Relaxed structures: Ba2Bi2O2Se3

In Ba2Bi2O2Se3, one Bi atom in 6 was replaced by Mg, Ge or Sn. All runs used one cell of 27 atoms, in which the atoms and the lattice relaxed.

Ba2Bi2O2Se3 (C2/m), relaxed in r2SCAN:
{"group": "C2/m", "cell": {"a": 14.04, "b": 4.202, "c": 9.919, "beta": 123.98}, "sites": [["Ba", "4i", 0.099, 0, 0.3945], ["Bi", "4i", 0.1871, 0.5, 0.1368], ["O", "4i", 0.1864, 0.5, 0.3459], ["Se", "2a", 0, 0, 0], ["Se", "4i", 0.1398, 0.5, 0.7269]]}

Ba2Bi2O2Se3 (C2/m), relaxed in PBEsol:
{"group": "C2/m", "cell": {"a": 13.874, "b": 4.157, "c": 9.7, "beta": 123.75}, "sites": [["Ba", "4i", 0.1003, 0, 0.3969], ["Bi", "4i", 0.1856, 0.5, 0.1302], ["O", "4i", 0.1865, 0.5, 0.3476], ["Se", "2a", 0, 0, 0], ["Se", "4i", 0.1389, 0.5, 0.7337]]}

Mg substituting for Bi in Ba2Bi2O2Se3 (C2/m), 1 in 6, relaxed in r2SCAN:
27
Lattice="-3.9561 6.2187 5.7872 -3.9561 -6.2187 5.7872 9.9886 0 -0.0565" pbc="T T T"
Se 9.917 0.111 0.046
Ba 3.15 0.024 1.116
Mg 0.24 2.073 2.131
O 2.145 2.073 2.119
O 1.939 -2.071 2.15
Bi -0.134 -2.004 2.178
O 4.085 -0.062 3.612
Bi 6.158 -0.025 3.604
Se -0.208 0.084 4.047
Se -0.208 4.061 4.047
Se -0.158 -4.146 4.159
Ba 2.884 2.073 4.531
Ba 2.851 -2.076 4.628
Se 6.028 2.073 5.696
Se 5.961 -2.184 5.834
Ba -0.806 -2.097 6.903
Ba -0.834 2.073 6.882
Se 2.197 0.022 7.336
Se 2.197 4.124 7.336
Se 2.208 -4.146 7.419
O -2.017 -0.002 7.937
Bi -4.09 -0.069 7.965
O 0.129 -2.011 9.399
Bi 2.202 -2.048 9.391
O 0.083 2.073 9.36
Bi 2.158 2.073 9.377
Ba -1.105 0.003 10.415

Mg substituting for Bi in Ba2Bi2O2Se3 (C2/m), 1 in 6, relaxed in PBEsol:
27
Lattice="-3.8413 6.1581 5.7416 -3.8413 -6.1581 5.7416 9.7096 0 -0.0486" pbc="T T T"
Ba 3.078 0.024 1.124
O 1.904 -2.055 2.13
Bi -0.19 -1.997 2.138
Mg 0.14 2.053 2.117
O 2.06 2.053 2.1
O 3.954 -0.051 3.58
Bi 6.052 -0.028 3.6
Se -0.261 0.077 4.038
Se -0.261 4.029 4.038
Se -0.24 -4.105 4.129
Ba 2.78 2.053 4.485
Ba 2.754 -2.054 4.576
Se 5.854 2.053 5.676
Se 5.799 -6.059 5.782
Se 5.799 -2.152 5.782
Ba -0.781 2.053 6.849
Ba -0.763 -2.076 6.866
Se 2.226 0.017 7.282
Se 2.226 4.088 7.282
Se 2.289 -4.105 7.366
Bi -4.031 -0.056 7.879
O -1.937 0.002 7.872
O 0.112 -2.002 9.321
Bi 2.211 -2.025 9.342
O 0.072 2.053 9.293
Bi 2.169 2.053 9.332
Ba -1.087 0.001 10.318

Ge substituting for Bi in Ba2Bi2O2Se3 (C2/m), 1 in 6, relaxed in r2SCAN:
27
Lattice="-3.9321 6.25 5.7904 -3.9321 -6.25 5.7904 9.9532 0 -0.0397" pbc="T T T"
Ba 3.154 -0.008 1.122
O 1.961 -2.076 2.152
Bi -0.116 -2.037 2.158
Ge 0.179 2.083 2.214
O 1.954 2.083 2.151
O 4.043 -0.012 3.622
Bi 6.125 0.003 3.599
Se -0.127 0.16 4.049
Se -0.127 4.007 4.049
Se -0.127 -4.167 4.178
Ba 2.881 -2.094 4.646
Ba 2.878 2.083 4.65
Se -3.927 -6.192 5.823
Se -3.927 -2.142 5.823
Se 6.007 2.083 5.765
Ba -0.778 -2.076 6.913
Ba -0.802 2.083 6.914
Se 2.096 -4.167 7.373
Se 2.165 -0.014 7.352
Se 2.165 4.18 7.352
Bi -4.048 -0.046 7.949
O -1.971 -0.007 7.943
O 0.11 -2.071 9.413
Bi 2.193 -2.087 9.389
O 0.117 2.083 9.395
Bi 2.196 2.083 9.396
Ba -1.052 0.011 10.436

Ge substituting for Bi in Ba2Bi2O2Se3 (C2/m), 1 in 6, relaxed in PBEsol:
27
Lattice="-3.8469 6.1785 5.7394 -3.8469 -6.1785 5.7394 9.7238 0 -0.0486" pbc="T T T"
Ba 3.101 -0.014 1.122
O 1.928 -2.056 2.133
Bi -0.171 -2.013 2.133
Ge 0.124 2.059 2.13
O 1.918 2.059 2.118
O 3.932 -0.013 3.584
Bi 6.038 0.009 3.58
Se -0.206 0.167 4.012
Se -0.206 3.952 4.012
Se -0.198 -4.119 4.157
Ba 2.796 -2.071 4.584
Ba 2.785 2.059 4.583
Se 5.859 2.059 5.707
Se -3.849 -6.1 5.796
Se -3.849 -2.138 5.796
Ba -0.746 -2.045 6.861
Ba -0.776 2.059 6.861
Se 2.112 -4.119 7.295
Se 2.186 -0.014 7.272
Se 2.186 4.133 7.272
Bi -4.018 -0.047 7.872
O -1.919 -0.004 7.872
Bi 2.191 -2.069 9.319
O 0.085 -2.046 9.323
O 0.094 2.059 9.301
Bi 2.195 2.059 9.31
Ba -1.05 0.012 10.323

Sn substituting for Bi in Ba2Bi2O2Se3 (C2/m), 1 in 6, spin-polarized, relaxed in r2SCAN:
27
Lattice="-3.9376 6.2741 5.8083 -3.9376 -6.2741 5.8083 9.9756 0 -0.0343" pbc="T T T"
Ba 3.158 -0.002 1.132
O 2.029 2.091 2.146
Bi -0.108 -2.075 2.174
O 1.971 -2.091 2.16
Sn 0.027 2.091 2.156
O 4.061 -0.021 3.634
Bi 6.14 0.002 3.605
Se -0.118 0.072 4.123
Se -0.118 4.111 4.123
Se -0.115 -4.183 4.189
Ba 2.891 2.091 4.632
Ba 2.884 -2.098 4.652
Se -3.95 -6.224 5.849
Se -3.95 -2.141 5.849
Se 6.031 2.091 5.778
Ba -0.779 -2.09 6.94
Ba -0.797 2.091 6.937
Se 2.146 -4.183 7.416
Se 2.193 -0.005 7.391
Se 2.193 4.188 7.391
Bi -4.045 -0.017 7.982
O -1.967 0 7.968
O 0.124 -2.07 9.442
Bi 2.202 -2.093 9.414
O 0.119 2.091 9.425
Bi 2.199 2.091 9.409
Ba -1.054 0.007 10.46

Sn substituting for Bi in Ba2Bi2O2Se3 (C2/m), 1 in 6, spin-polarized, relaxed in PBEsol (doubtful):
27
Lattice="-3.8365 6.2068 5.7661 -3.8365 -6.2068 5.7661 9.707 0 -0.0425" pbc="T T T"
Ba 3.092 0.005 1.141
Bi -0.168 -2.051 2.143
O 1.932 -2.063 2.144
Sn -0.068 2.069 2.116
O 1.958 2.069 2.13
O 3.938 -0.007 3.594
Bi 6.043 0.002 3.601
Se -0.221 0.066 4.109
Se -0.221 4.072 4.109
Se -0.187 -4.138 4.167
Ba 2.792 -2.069 4.592
Ba 2.782 2.069 4.574
Se 5.859 2.069 5.731
Se -3.842 -6.172 5.791
Se -3.842 -2.103 5.791
Ba -0.745 -2.074 6.907
Ba -0.768 2.069 6.906
Se 2.214 -4.138 7.331
Se 2.206 -0.006 7.326
Se 2.206 4.144 7.326
Bi -4.004 -0.018 7.909
O -1.904 -0.006 7.91
Bi 2.195 2.069 9.347
O 0.102 -2.062 9.361
Bi 2.206 -2.071 9.367
O 0.094 2.069 9.352
Ba -1.044 0 10.358
